Relaxed structures: Cu2In2Se3S

A uniaxial stress strained Cu2In2Se3S along [010]. Positive strain is tensile. Indices refer to the conventional cell of the ordered crystal (C2). On the tetragonal axes of the simpler crystal in which S and Se aren't told apart, [010] is of the type <100>. The atoms and the rest of the lattice relaxed, so that the only stress is the imposed one.

Cu2In2Se3S (C2), -0.8% uniaxial strain along [010], relaxed in PBE (Quantum ESPRESSO) (doubtful):
{"group": "C2", "cell": {"a": 13.043, "b": 5.738, "c": 5.807, "beta": 116.37}, "sites": [["Cu", "4c", 0.118, 0.1353, 0.3512], ["In", "4c", 0.1237, 0.6163, 0.8776], ["S", "2a", 0, 0.3485, 0], ["Se", "2b", 0, 0.9052, 0.5], ["Se", "4c", 0.2499, 0.8715, 0.2844]]}

Cu2In2Se3S (C2), +0.8% uniaxial strain along [010], relaxed in PBE (Quantum ESPRESSO) (doubtful):
{"group": "C2", "cell": {"a": 12.961, "b": 5.831, "c": 5.772, "beta": 116.37}, "sites": [["Cu", "4c", 0.1177, 0.8851, 0.8509], ["In", "4c", 0.1239, 0.3665, 0.3779], ["S", "2b", 0, 0.0996, 0.5], ["Se", "2a", 0, 0.6539, 0], ["Se", "4c", 0.2498, 0.6217, 0.785]]}

Cu2In2Se3S (C2), +1.6% uniaxial strain along [010], relaxed in PBE (Quantum ESPRESSO) (doubtful):
{"group": "C2", "cell": {"a": 12.92, "b": 5.877, "c": 5.754, "beta": 116.36}, "sites": [["Cu", "4c", 0.1176, 0.8852, 0.8508], ["In", "4c", 0.124, 0.3665, 0.3779], ["S", "2b", 0, 0.1001, 0.5], ["Se", "2a", 0, 0.6532, 0], ["Se", "4c", 0.2498, 0.6217, 0.7852]]}

Cu2In2Se3S (C2), +1.6% uniaxial strain along [010], other dimensions held, relaxed in PBE (Quantum ESPRESSO) (doubtful):
{"group": "C2", "cell": {"a": 12.998, "b": 5.877, "c": 5.788, "beta": 116.37}, "sites": [["Cu", "4c", 0.1177, 0.8852, 0.851], ["In", "4c", 0.1239, 0.3664, 0.378], ["S", "2b", 0, 0.0999, 0.5], ["Se", "2a", 0, 0.653, 0], ["Se", "4c", 0.2498, 0.6219, 0.7845]]}
